Relaxed structures: Zr3Ir6Fe2Co

In Zr3Ir6Fe2Co, every Ir atom was replaced by Rh, Pt or Au. Each began in the structure of Zr3Ir6Fe2Co, and the atoms and the lattice relaxed within its symmetry.

Zr3Ir6Fe2Co (C2/m), spin-polarized, relaxed in BEEF-vdW (VASP):
{"group": "C2/m", "cell": {"a": 9.53, "b": 5.651, "c": 6.83, "beta": 92.42}, "sites": [["Co", "2b", 0, 0.5, 0], ["Fe", "4i", 0.1624, 0, 0.6626], ["Ir", "4e", 0.25, 0.25, 0], ["Ir", "8j", 0.0866, 0.2497, 0.3336], ["Zr", "2a", 0, 0, 0], ["Zr", "4i", 0.1609, 0.5, 0.6729]]}

Zr3Rh6Fe2Co (C2/m), spin-polarized, not the ground state, relaxed in BEEF-vdW (VASP) (doubtful):
{"group": "C2/m", "cell": {"a": 9.373, "b": 5.78, "c": 6.871, "beta": 95.85}, "sites": [["Co", "2b", 0, 0.5, 0], ["Fe", "4i", 0.1601, 0, 0.6651], ["Rh", "4e", 0.25, 0.25, 0], ["Rh", "8j", 0.092, 0.2496, 0.3367], ["Zr", "2a", 0, 0, 0], ["Zr", "4i", 0.1564, 0.5, 0.6764]]}

Zr3Rh6Fe2Co (C2/m), spin-polarized, not the ground state, relaxed in r2SCAN (our DFT code) (doubtful):
{"group": "C2/m", "cell": {"a": 9.206, "b": 5.857, "c": 6.835, "beta": 98.41}, "sites": [["Co", "2b", 0, 0.5, 0], ["Fe", "4i", 0.161, 0, 0.6646], ["Rh", "4e", 0.25, 0.25, 0], ["Rh", "8j", 0.0951, 0.2487, 0.3417], ["Zr", "2a", 0, 0, 0], ["Zr", "4i", 0.1548, 0.5, 0.679]]}

Zr3Pt6Fe2Co (C2/m), spin-polarized, relaxed in BEEF-vdW (VASP):
{"group": "C2/m", "cell": {"a": 9.783, "b": 5.632, "c": 6.907, "beta": 90.27}, "sites": [["Co", "2b", 0, 0.5, 0], ["Fe", "4i", 0.1663, 0, 0.3368], ["Pt", "4e", 0.25, 0.25, 0], ["Pt", "8j", 0.0846, 0.2503, 0.6665], ["Zr", "2a", 0, 0, 0], ["Zr", "4i", 0.1641, 0.5, 0.33]]}

Zr3Pt6Fe2Co (C2/m), spin-polarized, relaxed in r2SCAN (our DFT code):
{"group": "C2/m", "cell": {"a": 9.721, "b": 5.598, "c": 6.86, "beta": 90.25}, "sites": [["Co", "2b", 0, 0.5, 0], ["Fe", "4i", 0.1663, 0, 0.3374], ["Pt", "4e", 0.25, 0.25, 0], ["Pt", "8j", 0.0841, 0.2508, 0.6674], ["Zr", "2a", 0, 0, 0], ["Zr", "4i", 0.1648, 0.5, 0.3308]]}

Zr3Au6Fe2Co (C2/m), relaxed in BEEF-vdW (VASP):
{"group": "C2/m", "cell": {"a": 10.168, "b": 5.707, "c": 7.048, "beta": 93.13}, "sites": [["Au", "4e", 0.25, 0.25, 0], ["Au", "8j", 0.0817, 0.2503, 0.668], ["Co", "2b", 0, 0.5, 0], ["Fe", "4i", 0.1667, 0, 0.3319], ["Zr", "2a", 0, 0, 0], ["Zr", "4i", 0.1701, 0.5, 0.3385]]}

Zr3Au6Fe2Co (C2/m), relaxed in r2SCAN (our DFT code):
{"group": "C2/m", "cell": {"a": 10.042, "b": 5.598, "c": 6.994, "beta": 92.36}, "sites": [["Au", "4e", 0.25, 0.25, 0], ["Au", "8j", 0.0822, 0.2502, 0.6676], ["Co", "2b", 0, 0.5, 0], ["Fe", "4i", 0.1667, 0, 0.3317], ["Zr", "2a", 0, 0, 0], ["Zr", "4i", 0.1691, 0.5, 0.3371]]}

Zr3Au6Fe2Co (C2/m), relaxed in HSE06 (our DFT code):
{"group": "C2/m", "cell": {"a": 9.936, "b": 5.777, "c": 6.821, "beta": 94.55}, "sites": [["Au", "4e", 0.25, 0.25, 0], ["Au", "8j", 0.0827, 0.2501, 0.6674], ["Co", "2b", 0, 0.5, 0], ["Fe", "4i", 0.166, 0, 0.3308], ["Zr", "2a", 0, 0, 0], ["Zr", "4i", 0.1686, 0.5, 0.3375]]}

Zr3Au6Fe2Co (C2/m), held on the lattice of Zr3Ir6Fe2Co, relaxed in PBEsol (our DFT code):
{"group": "C2/m", "cell": {"a": 9.417, "b": 5.529, "c": 6.716, "beta": 91.57}, "sites": [["Au", "4e", 0.25, 0.25, 0], ["Au", "8j", 0.0813, 0.2505, 0.3321], ["Co", "2b", 0, 0.5, 0], ["Fe", "4i", 0.1676, 0, 0.667], ["Zr", "2a", 0, 0, 0], ["Zr", "4i", 0.1699, 0.5, 0.6626]]}

Zr3Au6Fe2Co (C2/m), held on the lattice of Zr3Ir6Fe2Co, relaxed in BEEF-vdW (VASP):
{"group": "C2/m", "cell": {"a": 9.53, "b": 5.652, "c": 6.831, "beta": 92.44}, "sites": [["Au", "4e", 0.25, 0.25, 0], ["Au", "8j", 0.0808, 0.2507, 0.3319], ["Co", "2b", 0, 0.5, 0], ["Fe", "4i", 0.1681, 0, 0.6667], ["Zr", "2a", 0, 0, 0], ["Zr", "4i", 0.1705, 0.5, 0.6621]]}

Zr3Au6Fe2Co (C2/m), held on the lattice of Zr3Ir6Fe2Co, relaxed in r2SCAN (our DFT code):
{"group": "C2/m", "cell": {"a": 9.346, "b": 5.795, "c": 6.844, "beta": 96.15}, "sites": [["Au", "4e", 0.25, 0.25, 0], ["Au", "8j", 0.0781, 0.2521, 0.3309], ["Co", "2b", 0, 0.5, 0], ["Fe", "4i", 0.1698, 0, 0.6647], ["Zr", "2a", 0, 0, 0], ["Zr", "4i", 0.1738, 0.5, 0.6596]]}
